Relaxed structures: HfSe2

A uniaxial stress strained HfSe2 along [0001]. Positive strain is tensile. The atoms and the rest of the lattice relaxed, so that the only stress is the imposed one.

HfSe2 (P-3m1), -1% uniaxial strain along [0001], relaxed in r2SCAN+D3(BJ) (VASP):
{"group": "P-3m1", "cell": {"a": 3.746, "c": 6.137}, "sites": [["Hf", "1a", 0, 0, 0], ["Se", "2d", "1/3", "2/3", 0.2527]]}

HfSe2 (P-3m1), -1% uniaxial strain along [0001], relaxed in rev-vdW-DF2 (VASP):
{"group": "P-3m1", "cell": {"a": 3.737, "c": 6.105}, "sites": [["Hf", "1a", 0, 0, 0], ["Se", "2d", "1/3", "2/3", 0.2586]]}

HfSe2 (P-3m1), -1% uniaxial strain along [0001], relaxed in SCAN+rVV10 (VASP):
{"group": "P-3m1", "cell": {"a": 3.737, "c": 6.143}, "sites": [["Hf", "1a", 0, 0, 0], ["Se", "2d", "1/3", "2/3", 0.2523]]}

HfSe2 (P-3m1), -1% uniaxial strain along [0001], relaxed in r2SCAN+rVV10 (VASP):
{"group": "P-3m1", "cell": {"a": 3.751, "c": 6.15}, "sites": [["Hf", "1a", 0, 0, 0], ["Se", "2d", "1/3", "2/3", 0.2525]]}

HfSe2 (P-3m1), -0.5% uniaxial strain along [0001], relaxed in r2SCAN+D3(BJ) (VASP):
{"group": "P-3m1", "cell": {"a": 3.745, "c": 6.168}, "sites": [["Hf", "1a", 0, 0, 0], ["Se", "2d", "1/3", "2/3", 0.2517]]}

HfSe2 (P-3m1), -0.5% uniaxial strain along [0001], relaxed in rev-vdW-DF2 (VASP):
{"group": "P-3m1", "cell": {"a": 3.736, "c": 6.135}, "sites": [["Hf", "1a", 0, 0, 0], ["Se", "2d", "1/3", "2/3", 0.2576]]}

HfSe2 (P-3m1), -0.5% uniaxial strain along [0001], relaxed in SCAN+rVV10 (VASP):
{"group": "P-3m1", "cell": {"a": 3.736, "c": 6.174}, "sites": [["Hf", "1a", 0, 0, 0], ["Se", "2d", "1/3", "2/3", 0.2513]]}

HfSe2 (P-3m1), +0.5% uniaxial strain along [0001], relaxed in r2SCAN+D3(BJ) (VASP):
{"group": "P-3m1", "cell": {"a": 3.743, "c": 6.23}, "sites": [["Hf", "1a", 0, 0, 0], ["Se", "2d", "1/3", "2/3", 0.2496]]}

HfSe2 (P-3m1), +0.5% uniaxial strain along [0001], relaxed in rev-vdW-DF2 (VASP):
{"group": "P-3m1", "cell": {"a": 3.733, "c": 6.197}, "sites": [["Hf", "1a", 0, 0, 0], ["Se", "2d", "1/3", "2/3", 0.2555]]}

HfSe2 (P-3m1), +0.5% uniaxial strain along [0001], relaxed in SCAN+rVV10 (VASP):
{"group": "P-3m1", "cell": {"a": 3.734, "c": 6.236}, "sites": [["Hf", "1a", 0, 0, 0], ["Se", "2d", "1/3", "2/3", 0.2492]]}

HfSe2 (P-3m1), +1% uniaxial strain along [0001], relaxed in r2SCAN+D3(BJ) (VASP):
{"group": "P-3m1", "cell": {"a": 3.742, "c": 6.261}, "sites": [["Hf", "1a", 0, 0, 0], ["Se", "2d", "1/3", "2/3", 0.2486]]}

HfSe2 (P-3m1), +1% uniaxial strain along [0001], relaxed in rev-vdW-DF2 (VASP):
{"group": "P-3m1", "cell": {"a": 3.732, "c": 6.228}, "sites": [["Hf", "1a", 0, 0, 0], ["Se", "2d", "1/3", "2/3", 0.2544]]}

HfSe2 (P-3m1), +1% uniaxial strain along [0001], relaxed in SCAN+rVV10 (VASP) (doubtful: the pseudopotential, basis or grid may have caused an error):
{"group": "P-3m1", "cell": {"a": 3.734, "c": 6.267}, "sites": [["Hf", "1a", 0, 0, 0], ["Se", "2d", "1/3", "2/3", 0.248]]}

HfSe2 (P-3m1), +1% uniaxial strain along [0001], other dimensions held, relaxed in r2SCAN+D3(BJ) (VASP):
{"group": "P-3m1", "cell": {"a": 3.744, "c": 6.261}, "sites": [["Hf", "1a", 0, 0, 0], ["Se", "2d", "1/3", "2/3", 0.2485]]}

HfSe2 (P-3m1), +1% uniaxial strain along [0001], other dimensions held, relaxed in rev-vdW-DF2 (VASP):
{"group": "P-3m1", "cell": {"a": 3.734, "c": 6.228}, "sites": [["Hf", "1a", 0, 0, 0], ["Se", "2d", "1/3", "2/3", 0.2543]]}

HfSe2 (P-3m1), +1% uniaxial strain along [0001], other dimensions held, relaxed in SCAN+rVV10 (VASP) (doubtful: the pseudopotential, basis or grid may have caused an error):
{"group": "P-3m1", "cell": {"a": 3.735, "c": 6.267}, "sites": [["Hf", "1a", 0, 0, 0], ["Se", "2d", "1/3", "2/3", 0.2479]]}
